Relaxed structures: CsYIn2I4Br2

A uniaxial stress strained CsYIn2I4Br2 along [001]. Positive strain is tensile. Indices refer to the conventional cell of the ordered crystal (P1). The atoms and the rest of the lattice relaxed, so that the only stress is the imposed one.

CsYIn2I4Br2 (P1), -1% uniaxial strain along [001], relaxed in PBEsol (our DFT code):
10
Lattice="-8.5666 -0.0181 -0.0327 -4.8599 1.2678 -7.3271 -4.8265 -6.4524 -3.5123" pbc="T T T"
Br -9.971 -2.513 -8.419
In -12.949 -3.673 -7.799
I -7.932 -0.205 -5.989
Br -10.849 -5.171 -5.881
I -7.011 -4.441 -5.816
Y -9.501 -2.75 -5.695
I -12.259 -1.542 -5.328
Cs -13.166 -6.302 -3.53
I -9.35 -2.583 -2.676
In -3.685 -1.025 -2.015

CsYIn2I4Br2 (P1), -1% uniaxial strain along [001], relaxed in r2SCAN (our DFT code) (doubtful: this method may have relaxed the cell to another structure than the given one):
10
Lattice="-8.6043 -0.0599 -0.2465 -5.0579 1.4411 -7.4508 -4.9655 -6.7651 -3.5117" pbc="T T T"
Br -9.998 -2.603 -8.658
In -13.21 -3.769 -8.021
Br -11.132 -5.212 -6.12
I -8.107 -0.242 -6.06
I -7.197 -4.632 -5.868
Y -9.669 -2.835 -5.898
I -12.423 -1.505 -5.62
Cs -13.355 -6.753 -3.811
I -9.62 -2.728 -2.835
In -3.845 -1.111 -2.008

CsYIn2I4Br2 (P1), -1% uniaxial strain along [001], relaxed in LDA (CP2K):
10
Lattice="-8.147 -0.0686 -0.0999 -4.6714 1.4243 -7.2566 -4.6572 -6.3522 -3.3093" pbc="T T T"
Br -9.574 -2.314 -8.313
In -12.514 -3.495 -7.708
Br -10.46 -4.999 -5.938
I -7.496 -0.143 -5.897
Y -9.092 -2.629 -5.613
I -6.679 -4.401 -5.518
I -11.813 -1.449 -5.204
Cs -12.318 -6.318 -3.382
I -8.971 -2.515 -2.614
In -3.618 -0.953 -1.884

CsYIn2I4Br2 (P1), +1% uniaxial strain along [001], relaxed in PBEsol (our DFT code):
10
Lattice="-8.7397 0.0138 -0.0106 -4.9431 1.2101 -7.2777 -4.8906 -6.4074 -3.5442" pbc="T T T"
Br -10.178 -2.519 -8.387
In -13.152 -3.67 -7.756
I -8.082 -0.213 -5.959
I -7.149 -4.386 -5.85
Br -10.994 -5.181 -5.826
Y -9.67 -2.749 -5.668
I -12.433 -1.536 -5.31
Cs -13.448 -6.197 -3.553
I -9.534 -2.572 -2.649
In -3.73 -1.02 -2.018

CsYIn2I4Br2 (P1), +1% uniaxial strain along [001], relaxed in r2SCAN (our DFT code) (doubtful: this method may have relaxed the cell to another structure than the given one):
10
Lattice="-8.7778 -0.0249 -0.2393 -5.1533 1.3847 -7.2788 -5.0331 -6.8208 -3.508" pbc="T T T"
Br -10.18 -2.629 -8.553
In -13.418 -3.819 -7.921
Br -11.274 -5.283 -6.009
I -8.282 -0.295 -5.886
I -7.325 -4.628 -5.823
Y -9.841 -2.893 -5.798
I -12.619 -1.565 -5.565
Cs -13.662 -6.762 -3.795
I -9.84 -2.777 -2.735
In -3.894 -1.109 -1.967

CsYIn2I4Br2 (P1), +1% uniaxial strain along [001], relaxed in LDA (CP2K) (doubtful: it relaxed to a cell whose proportions differ from the given one's by over 8%):
10
Lattice="-8.3133 -0.0434 -0.2621 -4.9127 1.363 -6.7208 -4.7947 -6.7585 -3.2606" pbc="T T T"
Cs -17.717 -5.389 -10.138
Br -9.752 -2.435 -8.073
In -12.735 -3.814 -7.596
Br -10.665 -5.299 -5.754
I -6.903 -4.623 -5.38
Y -9.358 -2.897 -5.403
I -7.856 -0.351 -5.32
I -12.156 -1.771 -5.147
I -9.38 -2.756 -2.413
In -3.717 -0.918 -1.754

CsYIn2I4Br2 (P1), +2% uniaxial strain along [001], relaxed in PBEsol (our DFT code) (doubtful):
10
Lattice="-8.8262 0.0292 -0.006 -4.9902 1.1865 -7.2562 -4.926 -6.3848 -3.5586" pbc="T T T"
Br -10.283 -2.52 -8.377
In -13.26 -3.663 -7.739
I -7.222 -4.358 -5.866
I -8.164 -0.213 -5.945
Br -11.073 -5.181 -5.807
Y -9.758 -2.747 -5.66
I -12.522 -1.525 -5.307
Cs -13.59 -6.149 -3.574
I -9.634 -2.569 -2.639
In -3.756 -1.015 -2.019

CsYIn2I4Br2 (P1), +2% uniaxial strain along [001], relaxed in r2SCAN (our DFT code) (doubtful: this method may have relaxed the cell to another structure than the given one):
10
Lattice="-8.8646 -0.0041 -0.2387 -5.2041 1.3563 -7.1888 -5.0663 -6.8534 -3.5073" pbc="T T T"
Br -10.266 -2.646 -8.502
In -13.528 -3.843 -7.875
Br -11.345 -5.321 -5.952
I -7.389 -4.625 -5.795
I -8.379 -0.318 -5.796
Y -9.928 -2.926 -5.75
I -12.716 -1.598 -5.54
Cs -13.811 -6.773 -3.789
I -9.951 -2.8 -2.687
In -3.919 -1.107 -1.949

CsYIn2I4Br2 (P1), +2% uniaxial strain along [001], other dimensions held, relaxed in PBEsol (our DFT code):
10
Lattice="-8.8262 0.0005 -0.0086 -4.9883 1.2313 -7.2971 -4.9479 -6.4268 -3.5298" pbc="T T T"
Br -10.279 -2.53 -8.389
In -13.274 -3.672 -7.739
I -8.17 -0.216 -5.962
I -7.241 -4.4 -5.863
Br -11.104 -5.179 -5.805
Y -9.762 -2.755 -5.671
I -12.52 -1.513 -5.321
Cs -13.606 -6.236 -3.563
I -9.65 -2.601 -2.644
In -3.771 -1.027 -2.015

CsYIn2I4Br2 (P1), +2% uniaxial strain along [001], other dimensions held, relaxed in r2SCAN (our DFT code) (doubtful: this method may have relaxed the cell to another structure than the given one):
10
Lattice="-8.8654 -0.0622 -0.2597 -5.2092 1.4145 -7.4296 -5.1161 -6.7532 -3.5224" pbc="T T T"
Br -10.318 -2.617 -8.656
In -13.572 -3.773 -7.979
Br -11.436 -5.224 -6.085
I -8.364 -0.27 -6.03
I -7.45 -4.603 -5.92
Y -9.96 -2.851 -5.899
I -12.715 -1.48 -5.645
Cs -13.839 -6.734 -3.881
I -9.955 -2.787 -2.832
In -3.928 -1.118 -2.008

CsYIn2I4Br2 (P1), +2% uniaxial strain along [001], other dimensions held, relaxed in LDA (CP2K):
10
Lattice="-8.3937 -0.046 -0.0896 -4.8044 1.3975 -7.178 -4.772 -6.3821 -3.3139" pbc="T T T"
Br -9.842 -2.323 -8.254
In -12.803 -3.536 -7.63
Br -10.702 -5.034 -5.836
I -7.704 -0.186 -5.791
I -6.897 -4.384 -5.574
Y -9.345 -2.648 -5.562
I -12.078 -1.435 -5.19
Cs -12.805 -6.298 -3.416
I -9.287 -2.582 -2.559
In -3.69 -0.954 -1.87
